Relaxed structures: BiGaO3

One point defect at a time was put into BiGaO3: O vacancy; Bi-on-Ga antisite. The perfect cell has 30 atoms. Its lattice was held, and the atoms relaxed.

A neutral O vacancy in BiGaO3 (R3c), 30-atom cell, relaxed in PBE:
29
Lattice="-2.7988 4.8477 0 2.7988 4.8477 0 0 0 -13.9821" pbc="T T T"
Ga -0.001 3.281 -13.666
O -0.363 4.969 -12.807
O 1.515 6.98 -12.778
O -1.125 7.562 -12.828
Bi -0.055 0.152 -12.158
Ga -0.082 6.612 -11.358
O 1.223 5.472 -10.49
O -1.73 6.036 -10.524
O 0.241 8.28 -10.431
Bi -0.198 3.432 -9.719
Ga 2.67 5.024 -9.095
O -1.39 4.489 -8.162
O -0.395 1.88 -8.137
O 1.233 4.223 -8.067
Bi 0.068 6.172 -7.541
Ga 0.325 2.809 -6.403
O -0.041 4.995 -5.718
O 1.211 7.408 -5.675
Bi -2.454 4.571 -5.173
Ga 0.233 6.28 -4.253
O -0.286 7.979 -3.508
O -1.217 5.196 -3.424
O 1.8 5.758 -3.389
Bi 0.102 3.103 -2.783
Ga -2.744 4.788 -2.006
O -1.449 3.619 -1.155
O 0.418 1.616 -1.092
O 1.203 4.206 -1.136
Bi -0.003 6.476 -0.48

A neutral Bi-on-Ga antisite in BiGaO3 (R3c), 30-atom cell, relaxed in PBE:
30
Lattice="-2.7988 4.8477 0 2.7988 4.8477 0 0 0 -13.9821" pbc="T T T"
Ga 0 3.232 -13.754
O -0.457 4.948 -12.925
O 1.54 6.826 -12.925
O -1.084 7.617 -12.925
Bi 0 0 -12.346
Ga 0 6.464 -11.568
O 1.104 5.151 -10.677
O -1.689 6.164 -10.677
O 0.585 8.076 -10.677
Bi 0 3.232 -9.839
Bi 0 0 -8.968
O -0.518 1.826 -7.877
O 1.476 3.486 -7.877
O -0.958 4.383 -7.877
Bi 0 6.464 -7.261
Ga 0 3.232 -6.53
O 0.403 4.917 -5.581
O -1.541 6.888 -5.581
O 1.138 7.586 -5.581
Bi 0 0 -5.058
Ga 0 6.464 -4.23
O -1.281 5.278 -3.357
O 1.667 5.947 -3.357
O -0.387 8.165 -3.357
Bi 0 3.232 -2.859
Ga 0 0 -1.992
O 0.397 1.707 -1.139
O -1.519 3.651 -1.139
O 1.122 4.338 -1.139
Bi 0 6.464 -0.658
